Relaxed structures: Hf2Nb2CN3

In Hf2Nb2CN3, one Nb atom in 8 (next to 2 C and 4 N) was replaced by Ta, Pb or Bi. All runs used one cell of 32 atoms, in which the atoms and the lattice relaxed.

Hf2Nb2CN3 (Pm), relaxed in PBEsol (VASP):
{"group": "Pm", "cell": {"a": 5.473, "b": 3.149, "c": 5.481, "beta": 109.73}, "sites": [["C", "1b", 0.4997, 0.5, 0.9953], ["Hf", "1a", 0.252, 0, 0.7495], ["Hf", "1b", 0.7489, 0.5, 0.7569], ["N", "1a", 0.0013, 0, 0.0018], ["N", "1a", 0.5027, 0, 0.5071], ["N", "1b", 0.9973, 0.5, 0.4976], ["Nb", "1a", 0.7302, 0, 0.2452], ["Nb", "1b", 0.2679, 0.5, 0.2466]]}

Ta substituting for Nb (next to 2 C and 4 N) in Hf2Nb2CN3 (Pm), 1 in 8, relaxed in PBEsol (VASP):
32
Lattice="0 6.2999 0 5.4714 -3.1499 -0.0086 -1.8076 0 -10.3065" pbc="T T T"
N 3.648 0 -10.296
N 3.662 3.15 -10.309
Ta 1.759 0 -9.051
Nb 1.742 3.15 -9.053
Nb -0.809 1.567 -9.037
Nb -0.809 4.733 -9.037
N 2.728 -1.555 -7.756
N 2.728 1.555 -7.756
N 0.048 0 -7.705
N 0.009 3.15 -7.698
Hf 3.678 3.15 -6.474
Hf 3.67 0 -6.434
Hf 0.903 1.58 -6.402
Hf 0.903 4.72 -6.402
C -0.903 1.572 -5.173
N 1.835 3.15 -5.172
C -0.903 4.728 -5.173
N 1.841 0 -5.135
Nb 2.834 -1.637 -3.889
Nb -0.092 0 -3.893
Nb 2.834 1.637 -3.889
Nb -0.068 3.15 -3.889
N 3.645 0 -2.577
N 0.91 1.577 -2.587
N 0.91 4.723 -2.587
N 3.659 3.15 -2.524
Hf 4.545 -1.583 -1.27
Hf 1.839 0 -1.299
Hf 4.545 1.583 -1.27
Hf 1.83 3.15 -1.266
C 2.751 -1.561 -0.018
C 2.751 1.561 -0.018

Pb substituting for Nb (next to 2 C and 4 N) in Hf2Nb2CN3 (Pm), 1 in 8, relaxed in PBEsol (VASP):
32
Lattice="0 6.3971 0 5.5468 -3.1985 -0.0143 -1.8217 0 -10.3561" pbc="T T T"
Pb 1.905 0 -9.069
Nb -0.819 1.748 -9.115
Nb 1.679 3.199 -9.084
Nb -0.819 4.649 -9.115
N 2.801 -1.725 -7.65
N -0.072 0 -7.733
N 2.801 1.725 -7.65
N 0.026 3.199 -7.664
Hf 3.742 0 -6.458
Hf 0.923 1.62 -6.409
Hf 3.732 3.199 -6.407
Hf 0.923 4.777 -6.409
N 1.868 0 -5.174
C -0.897 1.604 -5.174
C -0.897 4.793 -5.174
N 1.85 3.199 -5.142
Nb 2.901 -1.59 -3.889
Nb -0.082 0 -3.873
Nb 2.901 1.59 -3.889
Nb -0.103 3.199 -3.908
N 3.704 0 -2.563
N 0.93 1.586 -2.62
N 3.726 3.199 -2.586
N 0.93 4.811 -2.62
Hf 1.866 3.199 -1.467
Hf 4.615 -1.619 -1.338
Hf 1.834 0 -1.326
Hf 4.615 1.619 -1.338
N 0.127 3.199 -0.199
C 2.717 1.667 -0.063
C 2.717 4.73 -0.063
N 0.005 0 -0.015

Bi substituting for Nb (next to 2 C and 4 N) in Hf2Nb2CN3 (Pm), 1 in 8, relaxed in PBEsol (VASP):
32
Lattice="0 6.3778 0 5.5306 -3.1889 -0.0084 -1.8276 0 -10.4142" pbc="T T T"
Bi 1.851 0 -9.126
Nb -0.824 1.756 -9.148
Nb 1.672 3.189 -9.143
Nb -0.824 4.622 -9.148
N -0.057 0 -7.771
N 2.793 -1.692 -7.71
N 2.793 1.692 -7.71
N 0.034 3.189 -7.694
Hf 3.737 0 -6.472
Hf 3.722 3.189 -6.454
Hf 0.921 1.615 -6.417
Hf 0.921 4.763 -6.417
N 1.862 0 -5.19
C -0.901 1.592 -5.207
N 1.852 3.189 -5.166
C -0.901 4.786 -5.207
Nb 2.894 -1.595 -3.912
Nb -0.099 0 -3.901
Nb 2.894 1.595 -3.912
Nb -0.107 3.189 -3.932
N 3.684 0 -2.58
N 0.924 1.584 -2.638
N 3.693 3.189 -2.599
N 0.924 4.794 -2.638
Hf 4.593 -1.617 -1.356
Hf 4.593 1.617 -1.356
Hf 1.846 3.189 -1.442
Hf 1.822 0 -1.34
N 0.078 3.189 -0.175
C 2.724 1.649 -0.071
C 2.724 4.729 -0.071
N 0 0 -0.012
